Magnetic moments of K4MnCu3F12 (Cmmm)

The starting structure is that of K4MgCu3F12 (Cmmm), with Mg replaced by Mn.

VASP relaxed the atoms and the lattice in PBE+U, with PBE PAW potentials (F, K_sv, Mn_pv, Cu), a 520 eV cutoff, Gaussian smearing of 0.05 eV, U = 3.9 eV on Mn d and 3×3×6 k-points along the computed cell's own vectors. r2SCAN was run once at that geometry, with no U, from the same starting spins. The spins are collinear and spin–orbit coupling is left out, so no moment has an orbital part. An atom's moment is the part within a sphere round it, so the atoms' moments needn't add up to the cell's. In a test, such moments on V to Ni lay typically 0.2 to 0.4 μB from measured ordered moments. In a test, a search of spin orders like the one below ended with antiparallel spins for three in four known antiferromagnets, and with parallel ones for seven in eight ferromagnets.

Computing times, on virtual CPUs of a shared Intel Xeon server
Method | k-points | Work | Runs | Total CPU time
PBE+U (VASP) | 3×3×6 | 1 cell of 20 atoms, relaxed | 9 | 14 h
r2SCAN (VASP) | 3×3×6 | 1 cell of 20 atoms, fixed geometry | 1 | 1.9 h
A total includes any relaxation, mostly from another method's geometry, and further runs for band edges, spin states, other properties or references, whose cells and meshes can differ.

In a metal, r2SCAN tends to overstate moments. The PBE+U formation energy is against the pure elements, each relaxed by the same method but with no U on Mn. It includes the fitted corrections of Wang et al. (2021) that the Materials Project uses: −0.462 eV for each F and −1.668 eV for each Mn. In a test on known compounds, such values lay typically 0.05 eV per atom from measured enthalpies, and over 0.18 in one case of ten. It doesn't show whether the crystal is stable against other compounds.

The crystal is orthorhombic, Cmmm (No. 65), with a = 8.225 Å, b = 16.493 Å, c = 4.142 Å. These and the sites are of the conventional cell, and the computed one has 20 atoms.

Element | Site | Position | Spin moment in PBE+U (μB) | Spin moment in r2SCAN (μB)
F | 4g | 0.2543, 0, 0 | −0.03 | −0.02
F | 4e | 1/4, 1/4, 0 | −0.07 | −0.07
F | 4i | 0, 0.3725, 0 | −0.08 | −0.07
F | 4i | 0, 0.1258, 0 | −0.03 | −0.01
F | 2c | 0, 1/2, 1/2 | −0.07 | −0.06
F | 4j | 0, 0.2486, 1/2 | −0.07 | −0.07
F | 2d | 0, 0, 1/2 | 0.02 | 0.04
K | 8q | 0.2584, 0.1292, 1/2 | 0.00 | 0.00
Mn | 2a | 0, 0, 0 | 4.52 | 4.40
Cu | 4i | 0, 0.2497, 0 | −0.66 | −0.71
Cu | 2b | 0, 1/2, 0 | −0.67 | −0.68

Property | Method and value
Net spin moment of the 20-atom cell | PBE+U gives 2.10 μB, r2SCAN gives 2.00 μB
Formation energy | PBE+U gives −2.545 eV/atom
Volume | PBE+U gives 14.05 Å³ per atom

In PBE+U the state given has antiparallel spins that don't cancel, and no gap or one of under 0.1 eV. Its spins started with sizes of 5 μB on Mn and 1 μB on some of the Cu. The crystal was first relaxed from a start with parallel spins, and two other patterns of signs were then tried at that geometry. The lower lay 62 meV per atom of Cu or Mn below the first state, so it was relaxed in its turn and is the one given. The first had parallel spins, with a net moment of 6.72 μB for this cell. An order that wasn't tried may lie lower. The relaxation kept the symmetry of the atoms and their starting spins. Any distortions of under 0.02 Å were then averaged out.